Relaxed structures: Mg2Si2P3As

In Mg2Si2P3As, one As atom in 8 was replaced by Sb, Te or Bi. All runs used one cell of 64 atoms, in which the atoms and the lattice relaxed.

Mg2Si2P3As (C2), relaxed in HSE06 (VASP):
{"group": "C2", "cell": {"a": 11.737, "b": 5.742, "c": 5.779, "beta": 118.88}, "sites": [["As", "2a", 0, 0.2956, 0], ["Mg", "4c", 0.129, 0.0011, 0.8723], ["P", "2b", 0, 0.7181, 0.5], ["P", "4c", 0.2498, 0.7607, 0.2942], ["Si", "4c", 0.1271, 0.5134, 0.3825]]}

Mg2Si2P3As (C2), relaxed in r2SCANh (VASP):
{"group": "C2", "cell": {"a": 11.719, "b": 5.738, "c": 5.772, "beta": 118.91}, "sites": [["As", "2b", 0, 0.2954, 0.5], ["Mg", "4c", 0.1288, 0.0014, 0.3723], ["P", "2a", 0, 0.7181, 0], ["P", "4c", 0.2498, 0.7606, 0.794], ["Si", "4c", 0.1271, 0.5133, 0.8824]]}

Sb substituting for As in Mg2Si2P3As (C2), 1 in 8, relaxed in r2SCAN (our DFT code):
64
Lattice="-5.5922 0 10.1817 11.792 0 0.0028 2.7961 11.5242 -5.0909" pbc="T T T"
P 4.887 10.159 -3.577
Si 3.206 8.725 -3.137
P 13.161 9.895 -2.565
P 7.29 7.008 -2.518
Si 5.462 5.833 -1.932
Si 11.355 8.718 -1.927
P 9.655 4.371 -1.49
P 3.768 7.268 -1.492
P 9.69 10.157 -1.418
Mg 7.765 2.869 -0.644
Mg 1.881 5.769 -0.64
Mg 7.776 8.66 -0.644
As 0 1.698 0
As 5.896 4.569 0.001
As 0 7.457 0
As 5.896 10.347 0.001
Mg 9.896 0.011 0.643
Mg 4.027 2.869 0.647
Mg 9.911 5.769 0.643
Mg 4.016 8.66 0.646
P 2.102 10.157 1.421
P 8.026 1.521 1.533
P 2.137 4.371 1.493
P 8.024 7.268 1.495
Si 0.433 2.958 1.939
Si 6.331 5.833 1.935
Si 0.438 8.718 1.93
Si 6.345 0.118 2.059
P -1.389 4.15 2.535
P 4.502 7.008 2.521
P 4.486 1.284 2.584
P -1.369 9.895 2.568
Si 2.676 5.83 3.14
Si 8.587 8.725 3.14
Si 2.663 0.084 3.161
Si 8.577 2.987 3.154
P 0.961 1.507 3.591
P 6.877 4.403 3.6
P 0.967 7.241 3.559
P 6.905 10.159 3.58
Mg -0.956 0.021 4.389
Mg -0.931 5.767 4.426
Mg 5.141 8.535 4.425
Mg 4.985 2.908 4.464
As -2.796 1.734 5.091
As 3.1 4.592 5.092
As -2.796 7.474 5.091
Sb 3.1 10.253 5.092
Mg 1.215 2.908 5.72
Mg 7.156 0.021 5.796
Mg 7.131 5.767 5.759
Mg 1.059 8.535 5.76
P 5.238 1.507 6.593
P -0.677 4.403 6.584
P 5.233 7.241 6.626
Si 3.536 0.084 7.023
Si -2.377 2.987 7.031
Si 3.524 5.83 7.045
P 1.714 1.284 7.601
P 7.588 4.15 7.649
Si -0.145 0.118 8.126
Si 5.767 2.958 8.246
P -1.826 1.521 8.652
Mg -3.696 0.011 9.542

Sb substituting for As in Mg2Si2P3As (C2), 1 in 8, relaxed in PBEsol (our DFT code):
64
Lattice="-5.6059 0 10.2116 11.6937 0 -0.067 2.8029 11.5436 -5.1058" pbc="T T T"
P 4.863 10.183 -3.604
Si 3.196 8.743 -3.155
P 7.247 7.025 -2.562
P 13.061 9.911 -2.648
Si 5.43 5.848 -1.964
Si 11.27 8.732 -1.992
P 9.581 4.378 -1.548
P 3.748 7.286 -1.515
P 9.624 10.179 -1.471
Mg 7.709 2.869 -0.69
Mg 7.726 8.675 -0.691
Mg 1.881 5.777 -0.649
As 0 1.696 0
As 5.847 4.576 -0.033
As 0 7.466 0
As 5.847 10.361 -0.033
Mg 9.796 0.01 0.583
Mg 3.985 2.869 0.623
Mg 9.813 5.777 0.582
Mg 3.968 8.675 0.624
P 7.946 7.286 1.448
P 2.07 10.179 1.404
P 7.944 1.524 1.486
P 2.113 4.378 1.481
Si 0.418 2.963 1.934
Si 6.264 5.848 1.897
Si 0.424 8.732 1.925
Si 6.276 0.113 2.019
P -1.392 4.158 2.538
P 4.446 7.025 2.495
P 4.433 1.288 2.557
P -1.368 9.911 2.581
Si 2.622 0.087 3.147
Si 8.486 2.995 3.1
Si 2.637 5.838 3.124
Si 8.497 8.743 3.088
P 0.938 7.252 3.548
P 6.83 10.183 3.537
P 0.93 1.511 3.583
P 6.801 4.417 3.557
Mg -0.976 0.02 4.385
Mg 4.931 2.91 4.434
Mg -0.946 5.773 4.426
Mg 5.097 8.543 4.399
As -2.803 1.74 5.106
As 3.044 4.593 5.072
As -2.803 7.487 5.106
Sb 3.044 10.256 5.072
Mg 1.156 2.91 5.71
Mg 7.034 5.773 5.719
Mg 0.991 8.543 5.746
Mg 7.063 0.02 5.76
P 5.158 1.511 6.561
P -0.713 4.417 6.587
P 5.149 7.252 6.597
Si 3.466 0.087 6.998
Si -2.398 2.995 7.045
Si 3.451 5.838 7.021
P 1.655 1.288 7.588
P 7.48 4.158 7.606
Si -0.188 0.113 8.126
Si 5.67 2.963 8.211
P -1.856 1.524 8.659
Mg -3.708 0.01 9.562

Sb substituting for As in Mg2Si2P3As (C2), 1 in 8, relaxed in HSE06 (VASP):
64
Lattice="-5.5797 0 10.1643 11.7559 0 -0.0025 2.7898 11.5053 -5.0821" pbc="T T T"
P 4.873 10.142 -3.571
Si 3.197 8.712 -3.13
P 13.122 9.877 -2.566
P 7.27 6.996 -2.517
Si 5.446 5.825 -1.933
Si 11.32 8.704 -1.93
P 9.626 4.363 -1.494
P 3.758 7.256 -1.493
P 9.661 10.14 -1.421
Mg 7.741 2.863 -0.645
Mg 1.876 5.759 -0.639
Mg 7.752 8.645 -0.645
As 0 1.698 0
As 5.878 4.564 -0.001
As 0 7.448 0
As 5.878 10.333 -0.001
Mg 9.865 0.009 0.637
Mg 4.015 2.863 0.643
Mg 9.88 5.759 0.636
Mg 4.004 8.645 0.643
P 2.094 10.14 1.419
P 7.999 1.517 1.529
P 2.13 4.363 1.492
P 7.998 7.256 1.491
Si 0.431 2.954 1.937
Si 6.31 5.825 1.931
Si 0.436 8.704 1.928
Si 6.324 0.118 2.054
P -1.386 4.142 2.53
P 4.486 6.996 2.514
P 4.471 1.281 2.576
P -1.366 9.877 2.564
Si 8.549 2.983 3.141
Si 2.666 5.821 3.13
Si 8.559 8.712 3.127
Si 2.654 0.085 3.151
P 0.962 7.228 3.549
P 0.957 1.504 3.581
P 6.855 4.396 3.588
P 6.883 10.142 3.568
Mg -0.957 0.02 4.38
Mg -0.932 5.756 4.417
Mg 5.124 8.52 4.415
Mg 4.968 2.901 4.454
As -2.79 1.735 5.082
As 3.088 4.587 5.081
As -2.79 7.466 5.082
Sb 3.088 10.237 5.081
Mg 1.208 2.901 5.708
Mg 7.108 5.756 5.745
Mg 1.052 8.52 5.747
Mg 7.133 0.02 5.782
P 5.219 1.504 6.58
P -0.679 4.396 6.574
P 5.214 7.228 6.613
Si 3.522 0.085 7.01
Si -2.372 2.983 7.021
Si 3.51 5.821 7.032
P 1.705 1.281 7.586
P 7.562 4.142 7.632
Si -0.148 0.118 8.108
Si 5.745 2.954 8.225
P -1.823 1.517 8.633
Mg -3.689 0.009 9.525

Sb substituting for As in Mg2Si2P3As (C2), 1 in 8, relaxed in r2SCANh (VASP):
64
Lattice="-5.5753 0 10.1532 11.7387 0 -0.0068 2.7876 11.4974 -5.0766" pbc="T T T"
P 4.868 10.135 -3.569
Si 3.194 8.706 -3.127
P 13.103 9.871 -2.568
P 7.26 6.991 -2.516
Si 5.438 5.82 -1.932
Si 11.304 8.697 -1.931
P 9.612 4.36 -1.495
P 3.753 7.251 -1.492
P 9.647 10.132 -1.422
Mg 7.729 2.862 -0.647
Mg 1.873 5.756 -0.638
Mg 7.739 8.641 -0.647
As 0 1.696 0
As 5.869 4.56 -0.003
As 0 7.441 0
As 5.869 10.326 -0.003
Mg 9.852 0.011 0.633
Mg 4.01 2.862 0.64
Mg 9.866 5.756 0.631
Mg 4 8.641 0.641
P 2.091 10.132 1.415
P 7.988 1.516 1.523
P 2.127 4.36 1.488
P 7.986 7.251 1.485
Si 0.429 2.952 1.933
Si 6.3 5.82 1.925
Si 0.434 8.697 1.924
Si 6.315 0.118 2.05
P -1.385 4.139 2.527
P 4.479 6.991 2.509
P 4.463 1.28 2.571
P -1.365 9.871 2.561
Si 2.648 0.085 3.147
Si 8.535 2.98 3.135
Si 2.66 5.817 3.126
Si 8.545 8.706 3.121
P 0.959 7.223 3.545
P 0.954 1.503 3.578
P 6.843 4.393 3.582
P 6.871 10.135 3.562
Mg -0.958 0.022 4.376
Mg 4.957 2.901 4.446
Mg -0.934 5.753 4.411
Mg 5.114 8.514 4.407
As -2.788 1.732 5.077
As 3.082 4.583 5.073
As -2.788 7.46 5.077
Sb 3.082 10.228 5.073
Mg 1.206 2.901 5.7
Mg 7.097 5.753 5.736
Mg 1.05 8.514 5.739
Mg 7.121 0.022 5.771
P 5.21 1.503 6.569
P -0.68 4.393 6.564
P 5.205 7.223 6.601
Si 3.515 0.085 6.999
Si -2.371 2.98 7.011
Si 3.503 5.817 7.021
P 1.7 1.28 7.575
P 7.549 4.139 7.62
Si -0.152 0.118 8.097
Si 5.734 2.952 8.213
P -1.825 1.516 8.623
Mg -3.689 0.011 9.514

Te substituting for As in Mg2Si2P3As (C2), 1 in 8, relaxed in r2SCAN (our DFT code):
64
Lattice="-5.5936 0 10.2001 11.7525 0 -0.0205 2.7968 11.528 -5.1" pbc="T T T"
P 4.893 10.166 -3.603
Si 3.217 8.719 -3.15
P 13.145 9.9 -2.586
P 7.28 7.013 -2.53
Si 11.344 8.713 -1.956
Si 5.448 5.834 -1.949
P 9.626 4.378 -1.516
P 3.759 7.265 -1.506
P 9.664 10.136 -1.431
Mg 7.746 2.885 -0.653
Mg 1.883 5.766 -0.643
Mg 7.743 8.649 -0.642
As 0 1.715 0
As 5.876 4.576 -0.01
As 0 7.455 0
As 5.876 10.352 -0.01
Mg 9.896 0.01 0.63
Mg 4.007 2.885 0.633
Mg 9.87 5.766 0.623
Mg 4.009 8.649 0.622
P 2.089 10.136 1.411
P 8.007 1.509 1.511
P 2.126 4.378 1.496
P 7.993 7.265 1.486
Si 0.43 2.962 1.945
Si 6.305 5.834 1.928
Si 0.409 8.713 1.936
Si 6.339 0.163 2.157
P 10.359 4.148 2.518
P 4.473 7.013 2.509
P 4.457 1.286 2.564
P -1.392 9.9 2.565
Si 8.538 2.981 3.141
Si 2.656 5.834 3.141
Si 8.536 8.719 3.13
Si 2.644 0.08 3.154
P 0.958 1.51 3.594
P 6.841 4.395 3.586
P 0.956 7.254 3.572
P 6.86 10.166 3.583
Mg -0.95 0.029 4.399
Mg -0.936 5.76 4.434
Mg 5.132 8.511 4.409
Mg 4.962 2.907 4.46
As -2.797 1.727 5.1
As 3.079 4.595 5.09
As -2.797 7.472 5.1
Te 3.079 10.33 5.09
Mg 1.197 2.907 5.72
Mg 7.095 5.76 5.745
Mg 7.108 0.029 5.781
Mg 1.027 8.511 5.771
P 5.201 1.51 6.586
P -0.682 4.395 6.593
P 5.203 7.254 6.608
Si 3.515 0.08 7.025
Si -2.379 2.981 7.038
Si 3.503 5.834 7.039
P 1.702 1.286 7.615
P -4.2 4.148 7.662
Si -0.18 0.163 8.023
Si 5.729 2.962 8.235
P -1.848 1.509 8.669
Mg -3.737 0.01 9.55

Te substituting for As in Mg2Si2P3As (C2), 1 in 8, relaxed in PBEsol (our DFT code):
64
Lattice="-5.6105 0 10.2326 11.6413 0 -0.1009 2.8053 11.5534 -5.1163" pbc="T T T"
P 4.862 10.2 -3.635
Si 3.207 8.743 -3.17
P 13.037 9.924 -2.673
P 7.231 7.033 -2.582
Si 5.414 5.85 -1.987
Si 11.25 8.733 -2.032
P 9.546 4.392 -1.583
P 3.74 7.286 -1.533
P 9.583 10.157 -1.501
Mg 7.687 2.891 -0.702
Mg 1.883 5.779 -0.654
Mg 7.68 8.666 -0.697
As 5.821 4.586 -0.05
As 5.821 10.374 -0.05
As 0 1.722 0
As 0 7.467 0
Mg 9.797 0.011 0.565
Mg 3.954 2.891 0.601
Mg 9.758 5.779 0.553
Mg 3.961 8.666 0.596
P 7.901 7.286 1.432
P 2.058 10.157 1.4
P 7.92 1.509 1.452
P 2.095 4.392 1.482
Si 0.413 2.973 1.942
Si 6.228 5.85 1.886
Si 0.391 8.733 1.931
Si 6.261 0.156 2.097
P 10.239 4.157 2.441
P 4.394 1.291 2.526
P 4.411 7.033 2.481
P -1.395 9.924 2.572
Si 2.597 0.084 3.137
Si 8.434 2.985 3.079
Si 2.61 5.847 3.124
Si 8.434 8.743 3.069
P 6.754 4.408 3.536
P 6.779 10.2 3.534
P 0.924 1.517 3.585
P 0.92 7.268 3.558
Mg -0.963 0.026 4.405
Mg 4.896 2.909 4.42
Mg -0.955 5.766 4.436
Mg 5.09 8.522 4.379
As -2.805 1.727 5.116
As 3.015 4.599 5.066
As -2.805 7.49 5.116
Te 3.015 10.334 5.066
Mg 6.994 0.026 5.726
Mg 1.135 2.909 5.712
Mg 6.986 5.766 5.695
Mg 0.941 8.522 5.753
P 5.106 1.517 6.547
P -0.723 4.408 6.596
P 5.111 7.268 6.574
Si 3.434 0.084 6.995
Si 3.421 5.847 7.008
Si -2.404 2.985 7.053
P 1.637 1.291 7.606
P -4.209 4.157 7.691
Si -0.231 0.156 8.035
Si 5.618 2.973 8.19
P -1.89 1.509 8.68
Mg -3.766 0.011 9.566

Te substituting for As in Mg2Si2P3As (C2), 1 in 8, relaxed in HSE06 (VASP):
64
Lattice="-5.5656 0 10.1656 11.7525 0 0.012 2.7828 11.4784 -5.0828" pbc="T T T"
P 4.886 10.124 -3.584
Si 3.213 8.685 -3.133
P 7.273 6.98 -2.505
P 13.137 9.855 -2.544
Si 5.439 5.808 -1.936
Si 11.334 8.678 -1.924
P 9.622 4.359 -1.483
P 3.756 7.234 -1.497
P 9.656 10.091 -1.402
Mg 7.741 2.87 -0.632
Mg 1.881 5.739 -0.638
Mg 7.744 8.608 -0.616
As 0 1.713 0
As 5.876 4.562 0.006
As 0 7.427 0
As 5.876 10.308 0.006
Mg 4.012 2.87 0.644
Mg 9.871 5.739 0.65
Mg 4.009 8.608 0.628
Mg 9.899 0.007 0.658
P 2.096 10.091 1.414
P 8.018 1.506 1.529
P 2.13 4.359 1.495
P 7.997 7.234 1.509
Si 0.439 2.95 1.946
Si 6.314 5.808 1.948
Si 0.419 8.678 1.936
Si 6.358 0.157 2.163
P -1.382 4.13 2.534
P 4.48 6.98 2.517
P 4.472 1.274 2.571
P -1.385 9.855 2.556
Si 2.663 5.806 3.137
Si 8.54 8.685 3.144
Si 2.653 0.077 3.154
Si 8.548 2.972 3.155
P 0.97 1.501 3.588
P 6.852 4.378 3.601
P 0.973 7.227 3.567
P 6.867 10.124 3.596
Mg -0.935 0.026 4.387
Mg -0.92 5.738 4.426
Mg 5.144 8.472 4.414
Mg 4.977 2.892 4.466
As -2.783 1.725 5.083
As 3.093 4.577 5.089
As -2.783 7.447 5.083
Te 3.093 10.303 5.089
Mg 1.21 2.892 5.712
Mg 7.122 0.026 5.79
Mg 7.107 5.738 5.752
Mg 1.043 8.472 5.763
P 5.217 1.501 6.59
P -0.666 4.378 6.576
P 5.214 7.227 6.61
Si 3.534 0.077 7.023
Si -2.361 2.972 7.023
Si 3.524 5.806 7.041
P 1.715 1.274 7.607
P 7.569 4.13 7.644
Si -0.171 0.157 8.014
Si 5.748 2.95 8.231
P -1.831 1.506 8.649
Mg -3.712 0.007 9.52

Bi substituting for As in Mg2Si2P3As (C2), 1 in 8, relaxed in r2SCAN (our DFT code):
64
Lattice="-5.5966 0 10.1957 11.7986 0 0.0013 2.7983 11.5279 -5.0979" pbc="T T T"
P 4.869 10.175 -3.576
Si 3.197 8.733 -3.137
P 13.155 9.897 -2.577
P 7.291 7.01 -2.516
Si 5.463 5.834 -1.931
Si 11.355 8.721 -1.923
P 9.655 4.372 -1.494
P 3.769 7.274 -1.494
P 9.702 10.165 -1.395
Mg 7.767 2.863 -0.645
Mg 1.885 5.772 -0.638
Mg 7.782 8.668 -0.644
As 0 1.701 0
As 5.899 4.566 0.001
As 0 7.456 0
As 5.899 10.352 0.001
Mg 9.895 0.017 0.643
Mg 4.032 2.863 0.646
Mg 9.914 5.772 0.639
Mg 4.017 8.668 0.646
P 2.097 10.165 1.397
P 8.026 1.525 1.544
P 2.144 4.372 1.496
P 8.029 7.274 1.495
Si 0.435 2.963 1.94
Si 6.335 5.834 1.932
Si 0.443 8.721 1.925
Si 6.352 0.121 2.085
P -1.389 4.155 2.534
P 4.507 7.01 2.518
P 4.486 1.288 2.593
P -1.357 9.897 2.579
Si 2.68 5.832 3.144
Si 8.602 8.733 3.138
Si 2.662 0.091 3.172
Si 8.582 2.995 3.157
P 0.957 1.512 3.596
P 6.882 4.412 3.605
P 0.967 7.24 3.554
P 6.93 10.175 3.578
Mg -0.97 0.028 4.378
Mg -0.937 5.766 4.424
Mg 5.233 8.496 4.417
Mg 4.99 2.913 4.471
As -2.798 1.746 5.098
As 3.101 4.596 5.099
As -2.798 7.482 5.098
Bi 3.101 10.168 5.099
Mg 1.212 2.913 5.726
Mg 7.172 0.028 5.819
Mg 7.138 5.766 5.773
Mg 0.969 8.496 5.78
P 5.245 1.512 6.601
P -0.68 4.412 6.592
P 5.235 7.24 6.643
Si 3.54 0.091 7.025
Si -2.38 2.995 7.04
Si 3.522 5.832 7.053
P 1.716 1.288 7.604
P 7.591 4.155 7.663
Si -0.15 0.121 8.112
Si 5.767 2.963 8.257
P -1.824 1.525 8.653
Mg -3.693 0.017 9.555

Bi substituting for As in Mg2Si2P3As (C2), 1 in 8, relaxed in PBEsol (our DFT code):
64
Lattice="-5.6113 0 10.228 11.6965 0 -0.0716 2.8056 11.5475 -5.114" pbc="T T T"
P 4.84 10.204 -3.603
Si 3.186 8.752 -3.155
P 13.049 9.913 -2.666
P 7.246 7.028 -2.564
Si 5.431 5.85 -1.964
Si 11.266 8.735 -1.991
P 9.576 4.378 -1.556
P 3.749 7.293 -1.517
P 9.634 10.189 -1.448
Mg 7.707 2.861 -0.692
Mg 7.729 8.685 -0.695
Mg 1.886 5.78 -0.645
As 0 1.699 0
As 5.848 4.574 -0.036
As 0 7.464 0
As 5.848 10.368 -0.036
Mg 9.79 0.018 0.58
Mg 3.989 2.861 0.62
Mg 9.81 5.78 0.573
Mg 3.967 8.685 0.623
P 7.947 7.293 1.445
P 2.062 10.189 1.377
P 7.938 1.527 1.495
P 2.121 4.378 1.484
Si 0.42 2.968 1.934
Si 6.266 5.85 1.892
Si 0.431 8.735 1.92
Si 6.279 0.111 2.041
P 10.302 4.163 2.463
P 4.45 7.028 2.492
P 4.432 1.291 2.565
P -1.352 9.913 2.594
Si 8.486 3.004 3.101
Si 2.641 5.839 3.129
Si 8.511 8.752 3.083
Si 2.618 0.095 3.158
P 0.938 7.25 3.541
P 6.856 10.204 3.532
P 0.923 1.518 3.589
P 6.804 4.428 3.561
Mg -0.993 0.027 4.371
Mg 4.935 2.915 4.439
Mg -0.954 5.771 4.422
Mg 5.203 8.5 4.392
As -2.806 1.753 5.114
As 3.043 4.595 5.078
As -2.806 7.497 5.114
Bi 3.043 10.16 5.078
Mg 1.15 2.915 5.718
Mg 7.039 5.771 5.735
Mg 7.078 0.027 5.785
Mg 0.882 8.5 5.764
P 5.163 1.518 6.567
P -0.718 4.428 6.595
P 5.148 7.25 6.615
Si 3.467 0.095 6.998
Si 3.445 5.839 7.027
Si -2.401 3.004 7.056
P 1.654 1.291 7.591
P -4.217 4.163 7.694
Si -0.193 0.111 8.115
Si 5.666 2.968 8.222
P -1.853 1.527 8.661
Mg -3.705 0.018 9.576

Bi substituting for As in Mg2Si2P3As (C2), 1 in 8, relaxed in HSE06 (VASP):
64
Lattice="-5.5841 0 10.178 11.7613 0 -0.0047 2.7921 11.509 -5.089" pbc="T T T"
P 4.855 10.158 -3.57
Si 3.189 8.719 -3.13
P 13.115 9.88 -2.579
P 7.27 6.998 -2.516
Si 5.447 5.826 -1.932
Si 11.32 8.709 -1.928
P 9.625 4.364 -1.498
P 3.758 7.261 -1.495
P 9.672 10.149 -1.401
Mg 7.742 2.857 -0.647
Mg 1.878 5.761 -0.637
Mg 7.758 8.653 -0.647
As 0 1.701 0
As 5.881 4.562 -0.002
As 0 7.448 0
As 5.881 10.338 -0.002
Mg 9.863 0.016 0.636
Mg 4.019 2.857 0.642
Mg 9.883 5.761 0.632
Mg 4.003 8.653 0.642
P 2.089 10.149 1.396
P 7.999 1.521 1.538
P 2.136 4.364 1.494
P 8.003 7.261 1.49
Si 0.432 2.958 1.938
Si 6.314 5.826 1.928
Si 0.442 8.709 1.923
Si 6.329 0.12 2.077
P -1.386 4.147 2.529
P 4.492 6.998 2.511
P 4.471 1.285 2.586
P -1.354 9.88 2.574
Si 8.553 2.991 3.144
Si 2.671 5.823 3.134
Si 8.572 8.719 3.125
Si 2.652 0.091 3.161
P 0.962 7.227 3.543
P 0.952 1.509 3.586
P 6.859 4.404 3.592
P 6.906 10.158 3.566
Mg -0.97 0.027 4.37
Mg -0.937 5.755 4.416
Mg 5.213 8.482 4.409
Mg 4.972 2.907 4.46
As -2.792 1.747 5.089
As 3.089 4.591 5.087
As -2.792 7.474 5.089
Bi 3.089 10.159 5.087
Mg 1.205 2.907 5.713
Mg 7.147 0.027 5.804
Mg 7.114 5.755 5.758
Mg 0.964 8.482 5.765
P 5.225 1.509 6.587
P -0.682 4.404 6.581
P 5.215 7.227 6.63
Si 3.525 0.091 7.012
Si -2.376 2.991 7.03
Si 3.507 5.823 7.039
P 1.706 1.285 7.588
P 7.563 4.147 7.644
Si -0.152 0.12 8.096
Si 5.745 2.958 8.236
P -1.822 1.521 8.635
Mg -3.686 0.016 9.537

Bi substituting for As in Mg2Si2P3As (C2), 1 in 8, relaxed in r2SCANh (VASP):
64
Lattice="-5.5792 0 10.1665 11.7427 0 -0.0092 2.7896 11.5008 -5.0832" pbc="T T T"
P 4.85 10.15 -3.568
Si 3.186 8.712 -3.128
P 13.096 9.873 -2.58
P 7.259 6.992 -2.515
Si 5.439 5.821 -1.931
Si 11.303 8.701 -1.929
P 9.61 4.361 -1.499
P 3.752 7.256 -1.493
P 9.657 10.141 -1.402
Mg 7.729 2.857 -0.648
Mg 1.874 5.758 -0.636
Mg 7.744 8.648 -0.648
As 0 1.699 0
As 5.871 4.557 -0.005
As 0 7.441 0
As 5.871 10.33 -0.005
Mg 9.85 0.017 0.631
Mg 4.014 2.857 0.639
Mg 9.868 5.758 0.627
Mg 3.999 8.648 0.639
P 2.086 10.141 1.393
P 7.987 1.52 1.532
P 2.132 4.361 1.49
P 7.99 7.256 1.484
Si 0.431 2.955 1.934
Si 6.304 5.821 1.922
Si 0.44 8.701 1.92
Si 6.32 0.121 2.073
P -1.385 4.143 2.526
P 4.483 6.992 2.505
P 4.463 1.284 2.58
P -1.353 9.873 2.571
Si 8.538 2.988 3.137
Si 2.664 5.818 3.129
Si 8.557 8.712 3.118
Si 2.646 0.09 3.157
P 0.958 7.222 3.54
P 0.949 1.508 3.582
P 6.846 4.401 3.586
P 6.892 10.15 3.559
Mg -0.971 0.028 4.365
Mg -0.939 5.752 4.41
Mg 5.197 8.479 4.4
Mg 4.96 2.907 4.452
As -2.79 1.744 5.083
As 3.082 4.587 5.079
As -2.79 7.467 5.083
Bi 3.082 10.152 5.079
Mg 1.203 2.907 5.705
Mg 7.102 5.752 5.748
Mg 7.134 0.028 5.792
Mg 0.966 8.479 5.757
P 5.214 1.508 6.575
P -0.683 4.401 6.571
P 5.205 7.222 6.617
Si 3.517 0.09 7.001
Si -2.375 2.988 7.02
Si 3.499 5.818 7.028
P 1.701 1.284 7.577
P -4.194 4.143 7.641
Si -0.156 0.121 8.084
Si 5.733 2.955 8.223
P -1.824 1.52 8.625
Mg -3.686 0.017 9.526
